Relaxed structures: BaSr3Pd

In BaSr3Pd, one Ba atom in 8 was replaced by K, Rb or Cs. All runs used one cell of 40 atoms, in which the atoms and the lattice relaxed.

BaSr3Pd (Pm-3m), relaxed in r2SCAN+SOC (our DFT code):
{"group": "Pm-3m", "cell": {"a": 6.154}, "sites": [["Ba", "1a", 0, 0, 0], ["Pd", "1b", 0.5, 0.5, 0.5], ["Sr", "3c", 0, 0.5, 0.5]]}

BaSr3Pd (Pm-3m), relaxed in HSE06 (our DFT code):
{"group": "Pm-3m", "cell": {"a": 6.191}, "sites": [["Ba", "1a", 0, 0, 0], ["Pd", "1b", 0.5, 0.5, 0.5], ["Sr", "3c", 0, 0.5, 0.5]]}

BaSr3Pd (Pm-3m), relaxed in HISS (our DFT code):
{"group": "Pm-3m", "cell": {"a": 6.211}, "sites": [["Ba", "1a", 0, 0, 0], ["Pd", "1b", 0.5, 0.5, 0.5], ["Sr", "3c", 0, 0.5, 0.5]]}

BaSr3Pd (Pm-3m), relaxed in optB88-vdW (CP2K):
{"group": "Pm-3m", "cell": {"a": 6.115}, "sites": [["Ba", "1a", 0, 0, 0], ["Pd", "1b", 0.5, 0.5, 0.5], ["Sr", "3c", 0, 0.5, 0.5]]}

K substituting for Ba in BaSr3Pd (Pm-3m), 1 in 8, relaxed in r2SCAN (our DFT code):
{"group": "Pm-3m", "cell": {"a": 12.315}, "sites": [["Ba", "1b", 0.5, 0.5, 0.5], ["Ba", "3c", 0, 0.5, 0.5], ["Ba", "3d", 0, 0, 0.5], ["K", "1a", 0, 0, 0], ["Pd", "8g", 0.2496, 0.2496, 0.2496], ["Sr", "12i", 0, 0.25, 0.25], ["Sr", "12j", 0.2496, 0.2496, 0.5]]}

K substituting for Ba in BaSr3Pd (Pm-3m), 1 in 8, relaxed in PBEsol (our DFT code):
{"group": "Pm-3m", "cell": {"a": 12.079}, "sites": [["Ba", "1b", 0.5, 0.5, 0.5], ["Ba", "3c", 0, 0.5, 0.5], ["Ba", "3d", 0, 0, 0.5], ["K", "1a", 0, 0, 0], ["Pd", "8g", 0.2497, 0.2497, 0.2497], ["Sr", "12i", 0, 0.2502, 0.2502], ["Sr", "12j", 0.2497, 0.2497, 0.5]]}

K substituting for Ba in BaSr3Pd (Pm-3m), 1 in 8, relaxed in r2SCAN+SOC (our DFT code):
{"group": "Pm-3m", "cell": {"a": 12.313}, "sites": [["Ba", "1b", 0.5, 0.5, 0.5], ["Ba", "3c", 0, 0.5, 0.5], ["Ba", "3d", 0, 0, 0.5], ["K", "1a", 0, 0, 0], ["Pd", "8g", 0.2496, 0.2496, 0.2496], ["Sr", "12i", 0, 0.2499, 0.2499], ["Sr", "12j", 0.2496, 0.2496, 0.5]]}

K substituting for Ba in BaSr3Pd (Pm-3m), 1 in 8, relaxed in HSE06 (our DFT code):
{"group": "Pm-3m", "cell": {"a": 12.389}, "sites": [["Ba", "1b", 0.5, 0.5, 0.5], ["Ba", "3c", 0, 0.5, 0.5], ["Ba", "3d", 0, 0, 0.5], ["K", "1a", 0, 0, 0], ["Pd", "8g", 0.2495, 0.2495, 0.2495], ["Sr", "12i", 0, 0.2502, 0.2502], ["Sr", "12j", 0.2496, 0.2496, 0.5]]}

K substituting for Ba in BaSr3Pd (Pm-3m), 1 in 8, relaxed in HISS (our DFT code):
{"group": "Pm-3m", "cell": {"a": 12.431}, "sites": [["Ba", "1b", 0.5, 0.5, 0.5], ["Ba", "3c", 0, 0.5, 0.5], ["Ba", "3d", 0, 0, 0.5], ["K", "1a", 0, 0, 0], ["Pd", "8g", 0.2495, 0.2495, 0.2495], ["Sr", "12i", 0, 0.2504, 0.2504], ["Sr", "12j", 0.2496, 0.2496, 0.5]]}

K substituting for Ba in BaSr3Pd (Pm-3m), 1 in 8, relaxed in optB88-vdW (CP2K):
{"group": "Pm-3m", "cell": {"a": 12.234}, "sites": [["Ba", "1b", 0.5, 0.5, 0.5], ["Ba", "3c", 0, 0.5, 0.5], ["Ba", "3d", 0, 0, 0.5], ["K", "1a", 0, 0, 0], ["Pd", "8g", 0.2497, 0.2497, 0.2497], ["Sr", "12i", 0, 0.2502, 0.2502], ["Sr", "12j", 0.2497, 0.2497, 0.5]]}

Rb substituting for Ba in BaSr3Pd (Pm-3m), 1 in 8, relaxed in r2SCAN (our DFT code):
{"group": "Pm-3m", "cell": {"a": 12.326}, "sites": [["Ba", "1b", 0.5, 0.5, 0.5], ["Ba", "3c", 0, 0.5, 0.5], ["Ba", "3d", 0, 0, 0.5], ["Pd", "8g", 0.2495, 0.2495, 0.2495], ["Rb", "1a", 0, 0, 0], ["Sr", "12i", 0, 0.2517, 0.2517], ["Sr", "12j", 0.2498, 0.2498, 0.5]]}

Rb substituting for Ba in BaSr3Pd (Pm-3m), 1 in 8, relaxed in PBEsol (our DFT code):
{"group": "Pm-3m", "cell": {"a": 12.089}, "sites": [["Ba", "1b", 0.5, 0.5, 0.5], ["Ba", "3c", 0, 0.5, 0.5], ["Ba", "3d", 0, 0, 0.5], ["Pd", "8g", 0.2496, 0.2496, 0.2496], ["Rb", "1a", 0, 0, 0], ["Sr", "12i", 0, 0.2517, 0.2517], ["Sr", "12j", 0.2499, 0.2499, 0.5]]}

Rb substituting for Ba in BaSr3Pd (Pm-3m), 1 in 8, relaxed in r2SCAN+SOC (our DFT code):
{"group": "Pm-3m", "cell": {"a": 12.324}, "sites": [["Ba", "1b", 0.5, 0.5, 0.5], ["Ba", "3c", 0, 0.5, 0.5], ["Ba", "3d", 0, 0, 0.5], ["Pd", "8g", 0.2495, 0.2495, 0.2495], ["Rb", "1a", 0, 0, 0], ["Sr", "12i", 0, 0.2516, 0.2516], ["Sr", "12j", 0.2498, 0.2498, 0.5]]}

Rb substituting for Ba in BaSr3Pd (Pm-3m), 1 in 8, relaxed in HSE06 (our DFT code):
{"group": "Pm-3m", "cell": {"a": 12.402}, "sites": [["Ba", "1b", 0.5, 0.5, 0.5], ["Ba", "3c", 0, 0.5, 0.5], ["Ba", "3d", 0, 0, 0.5], ["Pd", "8g", 0.2495, 0.2495, 0.2495], ["Rb", "1a", 0, 0, 0], ["Sr", "12i", 0, 0.2519, 0.2519], ["Sr", "12j", 0.2497, 0.2497, 0.5]]}

Rb substituting for Ba in BaSr3Pd (Pm-3m), 1 in 8, relaxed in HISS (our DFT code):
{"group": "Pm-3m", "cell": {"a": 12.443}, "sites": [["Ba", "1b", 0.5, 0.5, 0.5], ["Ba", "3c", 0, 0.5, 0.5], ["Ba", "3d", 0, 0, 0.5], ["Pd", "8g", 0.2495, 0.2495, 0.2495], ["Rb", "1a", 0, 0, 0], ["Sr", "12i", 0, 0.2519, 0.2519], ["Sr", "12j", 0.2497, 0.2497, 0.5]]}

Rb substituting for Ba in BaSr3Pd (Pm-3m), 1 in 8, relaxed in optB88-vdW (CP2K):
{"group": "Pm-3m", "cell": {"a": 12.246}, "sites": [["Ba", "1b", 0.5, 0.5, 0.5], ["Ba", "3c", 0, 0.5, 0.5], ["Ba", "3d", 0, 0, 0.5], ["Pd", "8g", 0.2496, 0.2496, 0.2496], ["Rb", "1a", 0, 0, 0], ["Sr", "12i", 0, 0.2521, 0.2521], ["Sr", "12j", 0.2503, 0.2503, 0.5]]}

Cs substituting for Ba in BaSr3Pd (Pm-3m), 1 in 8, relaxed in r2SCAN (our DFT code):
{"group": "Pm-3m", "cell": {"a": 12.335}, "sites": [["Ba", "1b", 0.5, 0.5, 0.5], ["Ba", "3c", 0, 0.5, 0.5], ["Ba", "3d", 0, 0, 0.5], ["Cs", "1a", 0, 0, 0], ["Pd", "8g", 0.2493, 0.2493, 0.2493], ["Sr", "12i", 0, 0.2534, 0.2534], ["Sr", "12j", 0.2499, 0.2499, 0.5]]}

Cs substituting for Ba in BaSr3Pd (Pm-3m), 1 in 8, relaxed in PBEsol (our DFT code):
{"group": "Pm-3m", "cell": {"a": 12.095}, "sites": [["Ba", "1b", 0.5, 0.5, 0.5], ["Ba", "3c", 0, 0.5, 0.5], ["Ba", "3d", 0, 0, 0.5], ["Cs", "1a", 0, 0, 0], ["Pd", "8g", 0.2495, 0.2495, 0.2495], ["Sr", "12i", 0, 0.2532, 0.2532], ["Sr", "12j", 0.2501, 0.2501, 0.5]]}

Cs substituting for Ba in BaSr3Pd (Pm-3m), 1 in 8, relaxed in r2SCAN+SOC (our DFT code):
{"group": "Pm-3m", "cell": {"a": 12.332}, "sites": [["Ba", "1b", 0.5, 0.5, 0.5], ["Ba", "3c", 0, 0.5, 0.5], ["Ba", "3d", 0, 0, 0.5], ["Cs", "1a", 0, 0, 0], ["Pd", "8g", 0.2494, 0.2494, 0.2494], ["Sr", "12i", 0, 0.2533, 0.2533], ["Sr", "12j", 0.2499, 0.2499, 0.5]]}

Cs substituting for Ba in BaSr3Pd (Pm-3m), 1 in 8, relaxed in HSE06 (our DFT code):
{"group": "Pm-3m", "cell": {"a": 12.414}, "sites": [["Ba", "1b", 0.5, 0.5, 0.5], ["Ba", "3c", 0, 0.5, 0.5], ["Ba", "3d", 0, 0, 0.5], ["Cs", "1a", 0, 0, 0], ["Pd", "8g", 0.2494, 0.2494, 0.2494], ["Sr", "12i", 0, 0.2537, 0.2537], ["Sr", "12j", 0.2499, 0.2499, 0.5]]}

Cs substituting for Ba in BaSr3Pd (Pm-3m), 1 in 8, relaxed in HISS (our DFT code):
{"group": "Pm-3m", "cell": {"a": 12.455}, "sites": [["Ba", "1b", 0.5, 0.5, 0.5], ["Ba", "3c", 0, 0.5, 0.5], ["Ba", "3d", 0, 0, 0.5], ["Cs", "1a", 0, 0, 0], ["Pd", "8g", 0.2494, 0.2494, 0.2494], ["Sr", "12i", 0, 0.2535, 0.2535], ["Sr", "12j", 0.2498, 0.2498, 0.5]]}

Cs substituting for Ba in BaSr3Pd (Pm-3m), 1 in 8, relaxed in optB88-vdW (CP2K):
{"group": "Pm-3m", "cell": {"a": 12.257}, "sites": [["Ba", "1b", 0.5, 0.5, 0.5], ["Ba", "3c", 0, 0.5, 0.5], ["Ba", "3d", 0, 0, 0.5], ["Cs", "1a", 0, 0, 0], ["Pd", "8g", 0.2496, 0.2496, 0.2496], ["Sr", "12i", 0, 0.2544, 0.2544], ["Sr", "12j", 0.2501, 0.2501, 0.5]]}
